Relaxed structures: WTiMo2Te8

Hydrostatic pressure was applied to WTiMo2Te8. The atoms and the lattice relaxed at each pressure.

WTiMo2Te8 (Pmm2), relaxed in r2SCAN+rVV10:
{"group": "Pmm2", "cell": {"a": 3.575, "b": 14.034, "c": 6.228}, "sites": [["Mo", "1a", 0, 0, 0.6663], ["Mo", "1b", 0, 0.5, 0.3332], ["Te", "2g", 0, 0.1294, 0.3333], ["Te", "2g", 0, 0.3734, 0.667], ["Te", "2h", 0.5, 0.1268, 0.8292], ["Te", "2h", 0.5, 0.373, 0.1672], ["Ti", "1c", 0.5, 0, 0.1719], ["W", "1d", 0.5, 0.5, 0.8354]]}

WTiMo2Te8 (Pmm2), at 0.5 GPa, relaxed in r2SCAN+rVV10:
{"group": "Pmm2", "cell": {"a": 3.567, "b": 13.886, "c": 6.212}, "sites": [["Mo", "1a", 0, 0, 0.6591], ["Mo", "1b", 0, 0.5, 0.3328], ["Te", "2g", 0, 0.1327, 0.3329], ["Te", "2g", 0, 0.3719, 0.6665], ["Te", "2h", 0.5, 0.1264, 0.8302], ["Te", "2h", 0.5, 0.3718, 0.1664], ["Ti", "1c", 0.5, 0, 0.1815], ["W", "1d", 0.5, 0.5, 0.8345]]}

WTiMo2Te8 (Pmm2), at 0.5 GPa, relaxed in rVV10:
{"group": "Pmm2", "cell": {"a": 3.624, "b": 13.899, "c": 6.315}, "sites": [["Mo", "1a", 0, 0, 0.6626], ["Mo", "1b", 0, 0.5, 0.3334], ["Te", "2g", 0, 0.133, 0.3322], ["Te", "2g", 0, 0.3699, 0.6669], ["Te", "2h", 0.5, 0.1289, 0.8303], ["Te", "2h", 0.5, 0.3698, 0.1673], ["Ti", "1c", 0.5, 0, 0.1754], ["W", "1d", 0.5, 0.5, 0.8352]]}

WTiMo2Te8 (Pmm2), at 1 GPa, relaxed in r2SCAN+rVV10:
{"group": "Pmm2", "cell": {"a": 3.561, "b": 13.751, "c": 6.2}, "sites": [["Mo", "1a", 0, 0, 0.6585], ["Mo", "1b", 0, 0.5, 0.333], ["Te", "2g", 0, 0.1339, 0.3327], ["Te", "2g", 0, 0.3706, 0.6666], ["Te", "2h", 0.5, 0.1274, 0.8304], ["Te", "2h", 0.5, 0.3705, 0.1666], ["Ti", "1c", 0.5, 0, 0.1818], ["W", "1d", 0.5, 0.5, 0.8343]]}

WTiMo2Te8 (Pmm2), at 1 GPa, relaxed in rVV10:
{"group": "Pmm2", "cell": {"a": 3.616, "b": 13.798, "c": 6.3}, "sites": [["Mo", "1a", 0, 0, 0.6611], ["Mo", "1b", 0, 0.5, 0.3334], ["Te", "2g", 0, 0.1342, 0.332], ["Te", "2g", 0, 0.3689, 0.6669], ["Te", "2h", 0.5, 0.1294, 0.8306], ["Te", "2h", 0.5, 0.3688, 0.1672], ["Ti", "1c", 0.5, 0, 0.177], ["W", "1d", 0.5, 0.5, 0.835]]}

WTiMo2Te8 (Pmm2), at 1.5 GPa, relaxed in r2SCAN+rVV10:
{"group": "Pmm2", "cell": {"a": 3.555, "b": 13.64, "c": 6.189}, "sites": [["Mo", "1a", 0, 0, 0.6582], ["Mo", "1b", 0, 0.5, 0.3332], ["Te", "2g", 0, 0.1349, 0.3325], ["Te", "2g", 0, 0.3695, 0.6666], ["Te", "2h", 0.5, 0.1283, 0.8305], ["Te", "2h", 0.5, 0.3695, 0.1667], ["Ti", "1c", 0.5, 0, 0.1817], ["W", "1d", 0.5, 0.5, 0.8343]]}

WTiMo2Te8 (Pmm2), at 1.5 GPa, relaxed in rVV10:
{"group": "Pmm2", "cell": {"a": 3.607, "b": 13.716, "c": 6.285}, "sites": [["Mo", "1a", 0, 0, 0.6603], ["Mo", "1b", 0, 0.5, 0.3336], ["Te", "2g", 0, 0.1351, 0.3318], ["Te", "2g", 0, 0.368, 0.6669], ["Te", "2h", 0.5, 0.13, 0.8308], ["Te", "2h", 0.5, 0.368, 0.1672], ["Ti", "1c", 0.5, 0, 0.1777], ["W", "1d", 0.5, 0.5, 0.835]]}

WTiMo2Te8 (Pmm2), at 2 GPa, relaxed in r2SCAN+rVV10:
{"group": "Pmm2", "cell": {"a": 3.548, "b": 13.549, "c": 6.177}, "sites": [["Mo", "1a", 0, 0, 0.658], ["Mo", "1b", 0, 0.5, 0.3333], ["Te", "2g", 0, 0.1357, 0.3323], ["Te", "2g", 0, 0.3686, 0.6667], ["Te", "2h", 0.5, 0.129, 0.8306], ["Te", "2h", 0.5, 0.3686, 0.1668], ["Ti", "1c", 0.5, 0, 0.1814], ["W", "1d", 0.5, 0.5, 0.8344]]}

WTiMo2Te8 (Pmm2), at 2 GPa, relaxed in rVV10:
{"group": "Pmm2", "cell": {"a": 3.599, "b": 13.645, "c": 6.269}, "sites": [["Mo", "1a", 0, 0, 0.6603], ["Mo", "1b", 0, 0.5, 0.3335], ["Te", "2g", 0, 0.1358, 0.3318], ["Te", "2g", 0, 0.3672, 0.6668], ["Te", "2h", 0.5, 0.1306, 0.8311], ["Te", "2h", 0.5, 0.3673, 0.1672], ["Ti", "1c", 0.5, 0, 0.1777], ["W", "1d", 0.5, 0.5, 0.8348]]}
